TlAsTe2 (R3m)

The starting structure is a calculated one from the Alexandria database (agm005114972).

We optimised the atoms and lattice with plane-wave HSE06 in our DFT code, keeping the symmetry. We then ran GLLB-SC (GPAW) on the result. For comparison we relaxed it with r2SCAN (our DFT code) and the machine-learned potential PET-OMat-S.

Computing times, on virtual CPUs of a shared AMD EPYC server
Method | k-points | One run
HSE06 (our DFT code) | 8×8×8 | 1.9 min on 6 CPUs
HSE06 (VASP) | 4×4×4 | not given
r2SCAN (our DFT code) | 8×8×8 | 62 s on 1 CPU
GLLB-SC (GPAW) | 8×8×8 | not given
r2SCAN+rVV10 (our DFT code) | 8×8×8 | 46 s on 1 CPU
HSE03 (VASP) | 4×4×4 | not given
PET-OMat-S | n/a | under 1 s on 1 CPU
One run is the wall time to compute the 4-atom cell from scratch, at fixed geometry with those k-points, plus any analysis of its bands, orbitals and charges, which differs between methods. Semilocal runs correct the energies, forces and stresses of HSE06 (VASP) and HSE03 (VASP) for a coarse k-mesh, and a single run's time leaves them out.

Spin-orbit coupling is left out of the properties listed below, though the crystal holds Te and Tl.

data_TlAsTe2
_symmetry_space_group_name_H-M 'R3m'
_symmetry_Int_Tables_number 160
_cell_length_a 4.188
_cell_length_b 4.188
_cell_length_c 24.475
_cell_angle_alpha 90
_cell_angle_beta 90
_cell_angle_gamma 120
loop_
_atom_site_label
_atom_site_fract_x
_atom_site_fract_y
_atom_site_fract_z
As1 0 0 0.1702
Te1 0 0 0.571
Te2 0 0 0.774
Tl1 0 0 0.9981

Tl has 6 Te at 3.33 to 3.60 Å.

At 0 K, PBEsol in our DFT code finds no imaginary vibration at the zone centre.

Band gap (eV): HSE06 gives 0.73, r2SCAN gives 0.56, GLLB-SC gives 0.95
Formation energy (eV/atom): HSE06 gives −0.110, r2SCAN gives −0.119, PET-OMat-S gives −0.132
Volume per atom (Å³): HSE06 gives 30.98, r2SCAN gives 31.26, PET-OMat-S gives 31.46
Bulk modulus (GPa): PET-OMat-S gives 32
Harmonic-mean electron mass (m_e): r2SCAN gives 0.189
Shear modulus (GPa): PET-OMat-S gives 14
Debye temperature from elasticity (K): PET-OMat-S gives 150
Highest TO phonon at Γ (cm⁻¹): PET-OMat-S gives 174

In HSE06 the gap is indirect. PBEsol in our DFT code disagrees on the band gap, giving 0.14 eV. r2SCAN+rVV10 in our DFT code disagrees on the band gap, giving 0.32 eV.